Relaxed structures: Ti3Se2Te4

In Ti3Se2Te4, every Ti atom was replaced by Zr, Nb, Sn or Hf. Each began in the structure of Ti3Se2Te4, and the atoms and the lattice relaxed within its symmetry.

Hf3Se2Te4 (P3m1), held on the lattice of Ti3Se2Te4, relaxed in PBE+D3(BJ) (VASP):
{"group": "P3m1", "cell": {"a": 3.622, "c": 18.747}, "sites": [["Hf", "1c", "2/3", "1/3", 0.0106], ["Hf", "1c", "2/3", "1/3", 0.3378], ["Hf", "1c", "2/3", "1/3", 0.6633], ["Se", "1b", "1/3", "2/3", 0.0949], ["Se", "1b", "1/3", "2/3", 0.422], ["Te", "1a", 0, 0, 0.2358], ["Te", "1a", 0, 0, 0.563], ["Te", "1a", 0, 0, 0.909], ["Te", "1b", "1/3", "2/3", 0.7636]]}
